Relaxed structures: MnPtSe4

Superlattices of MnPtSe4 and MnPtS4 were built with (100) interfaces. Each has n planes of Se and then n of S, and n was varied. Indices refer to the conventional cell of the ordered crystal (C2/m). On the hexagonal axes of the simpler crystal in which Mn and Pt aren't told apart, (100) is of the type {0001}. Each stands free: its atoms and lattice relaxed, so the two kinds of layer share one in-plane lattice. The two pure crystals are given unstrained, in the same structure.

MnPtSe4 (C2/m), spin-polarized, relaxed in rev-vdW-DF2 (VASP):
{"group": "C2/m", "cell": {"a": 12.302, "b": 3.664, "c": 6.355, "beta": 120.98}, "sites": [["Mn", "2a", 0, 0, 0], ["Pt", "2d", 0, 0.5, 0.5], ["Se", "4i", 0.1269, 0.5, 0.9657], ["Se", "4i", 0.1272, 0, 0.4518]]}

MnPtSe4 (C2/m), spin-polarized, relaxed in LDA (GPAW):
{"group": "C2/m", "cell": {"a": 11.808, "b": 3.587, "c": 6.278, "beta": 121.94}, "sites": [["Mn", "2a", 0, 0, 0], ["Pt", "2d", 0, 0.5, 0.5], ["Se", "4i", 0.1293, 0.5, 0.2885], ["Se", "4i", 0.1301, 0, 0.8086]]}

MnPtSe2S2 (Cm), 1 + 1 superlattice, spin-polarized, relaxed in rev-vdW-DF2 (VASP):
{"group": "Cm", "cell": {"a": 12.076, "b": 3.561, "c": 6.179, "beta": 120.77}, "sites": [["Mn", "2a", 0.4903, 0.5, 0.991], ["Pt", "2a", 0.4971, 0, 0.4967], ["S", "2a", 0.3768, 0, 0.038], ["S", "2a", 0.3779, 0.5, 0.5518], ["Se", "2a", 0.128, 0.5, 0.9696], ["Se", "2a", 0.1299, 0, 0.4529]]}

MnPtSe2S2 (Cm), 1 + 1 superlattice, spin-polarized, relaxed in LDA (GPAW) (doubtful: it relaxed to a cell whose proportions differ from the given one's by over 8%):
{"group": "Cm", "cell": {"a": 11.488, "b": 3.495, "c": 6.116, "beta": 121.79}, "sites": [["Mn", "2a", 0.0097, 0, 0.0108], ["Pt", "2a", 0.0039, 0.5, 0.5032], ["S", "2a", 0.1256, 0, 0.8031], ["S", "2a", 0.1263, 0.5, 0.2853], ["Se", "2a", 0.3661, 0.5, 0.1863], ["Se", "2a", 0.3684, 0, 0.7113]]}

MnPtSe2S2 (P21/m), 2 + 2 superlattice, spin-polarized, relaxed in rev-vdW-DF2 (VASP):
{"group": "P2_1/m", "cell": {"a": 6.161, "b": 3.556, "c": 10.547, "beta": 90.1}, "sites": [["Mn", "2e", 0.25, 0.25, 0.2289], ["Pt", "2e", 0.2495, 0.25, 0.7646], ["S", "2e", 0.0893, 0.75, 0.1173], ["S", "2e", 0.4238, 0.75, 0.8815], ["Se", "2e", 0.0723, 0.75, 0.6329], ["Se", "2e", 0.4091, 0.75, 0.3652]]}

MnPtSe2S2 (P2/m), 4 + 4 superlattice, spin-polarized, relaxed in r2SCAN+rVV10 (VASP):
{"group": "P2/m", "cell": {"a": 6.116, "b": 3.559, "c": 22.199, "beta": 90.59}, "sites": [["Mn", "1e", 0.5, 0.5, 0], ["Mn", "1h", 0.5, 0.5, 0.5], ["Mn", "2m", 0.0005, 0, 0.2331], ["Pt", "1a", 0, 0, 0], ["Pt", "1c", 0, 0, 0.5], ["Pt", "2n", 0.4995, 0.5, 0.7644], ["S", "2m", 0.3313, 0, 0.1791], ["S", "2m", 0.3345, 0, 0.9441], ["S", "2n", 0.1648, 0.5, 0.8214], ["S", "2n", 0.1697, 0.5, 0.0557], ["Se", "2m", 0.3268, 0, 0.7018], ["Se", "2m", 0.3357, 0, 0.4363], ["Se", "2n", 0.1638, 0.5, 0.298], ["Se", "2n", 0.1703, 0.5, 0.5637]]}

MnPtSe2S2 (P2/m), 4 + 4 superlattice, spin-polarized, relaxed in rev-vdW-DF2 (VASP):
{"group": "P2/m", "cell": {"a": 6.161, "b": 3.564, "c": 20.965, "beta": 90.05}, "sites": [["Mn", "1e", 0.5, 0.5, 0], ["Mn", "1h", 0.5, 0.5, 0.5], ["Mn", "2m", 0.0003, 0, 0.267], ["Pt", "1a", 0, 0, 0], ["Pt", "1c", 0, 0, 0.5], ["Pt", "2n", 0.4994, 0.5, 0.7366], ["S", "2m", 0.3278, 0, 0.3224], ["S", "2m", 0.3394, 0, 0.5582], ["S", "2n", 0.1598, 0.5, 0.677], ["S", "2n", 0.1737, 0.5, 0.4419], ["Se", "2m", 0.3231, 0, 0.8025], ["Se", "2m", 0.3416, 0, 0.0667], ["Se", "2n", 0.1582, 0.5, 0.1983], ["Se", "2n", 0.1745, 0.5, 0.933]]}

MnPtS4 (C2/m), spin-polarized, relaxed in rev-vdW-DF2 (VASP):
{"group": "C2/m", "cell": {"a": 11.816, "b": 3.473, "c": 6.009, "beta": 120.36}, "sites": [["Mn", "2a", 0, 0, 0], ["Pt", "2d", 0, 0.5, 0.5], ["S", "4i", 0.124, 0.5, 0.9637], ["S", "4i", 0.1244, 0, 0.4489]]}
